IrMo2Al (P4/mmm)

This crystal was derived from IrCo2Al (P4/mmm; itself made from RuAl by substitution) by replacing Co by Mo.

Method
VASP relaxed the cell in PBEsol, with PBE PAW potentials (Al, Mo_sv, Ir), a 450 eV cutoff, Gaussian smearing of 0.1 eV. A copy was also relaxed with the machine-learned potential PET-OMat-S.

Computing times, on virtual CPUs of a shared server
Method | k-points | One run
PBEsol (VASP) | 13×13×5 | not given
SCAN (GPAW) | 13×13×5 | 2.8 min on 4 CPUs
PET-OMat-S | n/a | under 1 s on 1 CPU
One run is the wall time to compute the 4-atom cell from scratch, at fixed geometry with those k-points, plus any analysis of its bands, orbitals and charges, which differs between methods.

The plasma energy is the unscreened one, from the bands' slopes on the Fermi surface, which was sampled on a fine grid of its own, and not on the k-mesh. It is not the plasmon's energy, which is shifted by transitions between bands. Among metals that have been measured, Drude fits to optical data mostly come within 10% of such values for simple and noble metals. They are up to about 40% lower for transition metals and their compounds, and lower still for strongly correlated ones. The mean over directions is a root mean square, and can be far from the value in any one direction: here the values in the basal plane and along c differ by a factor of up to 2.0. Spin-orbit coupling can matter with Ir: in tests on metals with 5d elements, it lowered the plasma energy by 5% typically and 17% at most. The product ρλ of resistivity and mean free path follows from the Fermi surface alone, which was sampled on a fine grid of its own, and not on the k-mesh. It assumes one mean free path λ for all electrons, and gives neither ρ nor λ by itself. The smaller it is, the less resistivity a thin film's or wire's surfaces add. As a guide to real films it is rough: among metals that have been measured, fits to resistivity against thickness match it for some, and are larger for most, at times tenfold. The mean over directions is a harmonic one, and can be far from the value in any one direction: here the values in the basal plane and along c differ by a factor of up to 2.7. Spin-orbit coupling can matter with Ir: in tests on W and Pt, it raised ρλ by 10 to 25%.

Structure
The crystal is tetragonal (P4/mmm). Its primitive cell in extended XYZ format, in Å:
4
Lattice="2.7554 0 0 0 2.7554 0 0 0 7.7669" pbc="T T T"
Al 0 0 3.883
Mo 1.378 1.378 1.922
Mo 1.378 1.378 5.845
Ir 0 0 0

Properties
Formation energy (eV/atom): PBEsol gives −0.205, PET-OMat-S gives −0.215
Volume per atom (Å³): PBEsol gives 14.74, PET-OMat-S gives 15.13
Drude plasma energy (mean over directions), in eV: PBEsol gives 3.75
Resistivity times mean free path, ρλ (mean over directions), in 10⁻¹⁶ Ω m²: PBEsol gives 16.61

It has no band gap in PBEsol, and the states at the Fermi level are mainly Mo d and Ir d. r2SCAN in the program VASP has no result, as it relaxes the parent to another structure.

Stability
At 0 K, PBEsol finds no imaginary vibration at the zone centre.